Relaxed structures: MgNiTe4

Films of MgNiTe4 with (001) faces were cut to different thicknesses. Each has the bulk's composition, and bare surfaces. Indices refer to the conventional cell of the ordered crystal (P21/c). The in-plane lattice was held at the bulk's, and all atoms relaxed.

The (001) surface of MgNiTe4 (P21/c), 6.7 Å film, relaxed in PBEsol (VASP):
12
Lattice="6.6693 0 0 0 6.6556 0 0 0 18.1783" pbc="T T F"
Te 1.066 5.892 6.493
Te 2.518 2.275 6.595
Ni 3.133 0.038 7.657
Te 5.6 0.728 7.734
Mg 0.127 3.436 7.785
Te 3.858 4.27 8.178
Te 2.692 0.942 10.001
Mg 6.424 0.108 10.394
Te 0.951 4.056 10.445
Ni 3.417 3.366 10.521
Te 4.033 5.603 11.583
Te 5.484 2.564 11.686

The (001) surface of MgNiTe4 (P21/c), 10.0 Å film, relaxed in PBEsol (VASP):
18
Lattice="6.6693 0 0 0 6.6556 0 0 0 21.5232" pbc="T T F"
Te 1.063 5.954 6.484
Te 2.651 2.3 6.569
Mg 0.112 3.352 7.503
Ni 3.196 0.031 7.633
Te 5.673 0.659 7.936
Te 3.908 4.279 8.212
Te 2.598 0.948 9.927
Te 0.923 4.05 10.105
Mg 6.59 0 10.762
Ni 3.255 3.328 10.762
Te 5.587 2.606 11.418
Te 3.912 5.707 11.596
Te 2.603 2.377 13.311
Te 0.837 5.997 13.587
Ni 3.315 6.625 13.89
Mg 6.399 3.304 14.021
Te 5.447 0.702 15.039
Te 3.859 4.356 14.954

The (001) surface of MgNiTe4 (P21/c), 13.4 Å film, relaxed in PBEsol (VASP):
24
Lattice="6.6693 0 0 0 6.6556 0 0 0 24.868" pbc="T T F"
Te 1.093 5.9 6.512
Te 2.65 2.247 6.631
Mg 0.111 3.319 7.528
Ni 3.208 6.631 7.677
Te 5.675 0.639 7.892
Te 3.941 4.231 8.241
Te 2.633 0.945 9.951
Te 0.923 4.095 10.092
Mg 6.554 0.104 10.652
Ni 3.291 3.382 10.715
Te 5.627 2.704 11.515
Te 3.89 5.735 11.733
Te 2.581 2.408 13.135
Te 0.844 6.032 13.353
Ni 3.18 0.054 14.153
Mg 6.586 3.432 14.216
Te 5.548 0.767 14.776
Te 3.838 4.273 14.917
Te 2.53 0.904 16.627
Te 0.795 3.967 16.976
Ni 3.263 3.303 17.191
Mg 6.36 6.647 17.34
Te 3.821 5.575 18.237
Te 5.378 2.572 18.356
